Relaxed structures: Pr2CoTiO6

In Pr2CoTiO6, every Co atom was replaced by Mn, Ni, Zn or Cd. Each began in the structure of Pr2CoTiO6, and the atoms and the lattice relaxed within its symmetry.

Pr2CdTiO6 (Fm-3m), held on the lattice of Pr2CoTiO6, spin-polarized, relaxed in PBEsol:
{"group": "Fm-3m", "cell": {"a": 7.597}, "sites": [["Cd", "4b", 0, 0, 0.5], ["O", "24e", 0, 0, 0.2384], ["Pr", "8c", 0.25, 0.25, 0.25], ["Ti", "4a", 0, 0, 0]]}
